Crystal record: Mg3Cd2ZnO6 (P3m1)

This crystal was modelled from Mg3Cd2ZnS6 (P3m1; itself made from CdS by substitution) by replacing S by O.

Structure relaxed by PBEsol in the program VASP. Also run on that structure: MGGAC (VASP). Relaxed separately: the hybrid HSE06 (VASP) and the machine-learned potential MACE-MPA-0+D3(BJ).

Computing times, on virtual CPUs of a shared Intel Xeon server
Method | k-points | One run
PBEsol (VASP) | 9×9×2 | 2.3 min on 1 CPU
MGGAC (VASP) | 9×9×2 | 4.6 min on 2 CPUs
M06-SX (VASP) | 5×5×1 | 4.6 min on 8 CPUs
HSE06 (VASP) | 5×5×1 | 2.9 min on 12 CPUs
MACE-MPA-0+D3(BJ) | n/a | under 1 s on 1 CPU
One run is the wall time to compute the 12-atom cell from scratch, at fixed geometry with those k-points, plus any analysis of its bands, orbitals and charges, which differs between methods. Semilocal runs correct the energies, forces and stresses of HSE06 (VASP) for a coarse k-mesh, and a single run's time leaves them out.

MGGAC is a meta-GGA whose exchange comes from a model hole and depends on the kinetic energy density alone. The HSE06 k-mesh is coarse, which can put its gap about 0.05 eV off.

Property | PBEsol | HSE06 | MACE-MPA-0+D3(BJ) | MGGAC
Band gap (eV) | 0.17 | 1.51 | n/a | 0.54
Formation energy (eV/atom) | −1.903 | −1.933 | −2.028 | n/a
Volume per atom (Å³) | 13.27 | 13.37 | 13.34 | n/a
Bulk modulus (GPa) | 115 | n/a | 109 | n/a
Harmonic-mean electron mass (m_e) | n/a | 0.397 | n/a | 0.357
Harmonic-mean hole mass (m_e) | n/a | 1.06 | n/a | 0.90
Shear modulus (GPa) | 29 | n/a | 26 | n/a

The PBEsol gap is so narrow that the bands may be crossed or inverted.

At 0 K, PBEsol finds no imaginary vibration at the zone centre.

The crystal is trigonal, P3m1 (No. 156), with a = 3.354 Å, c = 16.351 Å. Its sites are Mg 1a (0, 0, 0.9925), 1b (1/3, 2/3, 0.8377), 1a (0, 0, 0.6835); O 1b (1/3, 2/3, 0.2678), 1a (0, 0, 0.1133), 1b (1/3, 2/3, 0.6514), 1a (0, 0, 0.4582), 1b (1/3, 2/3, 0.9580), 1a (0, 0, 0.8039); Zn 1b (1/3, 2/3, 0.1482); Cd 1b (1/3, 2/3, 0.5155), 1a (0, 0, 0.3241). Mg has 4 O at 1.97 to 2.02 Å; Zn has 4 O at 1.96 to 2.02 Å; Cd has 4 O at 2.14 to 2.22 Å.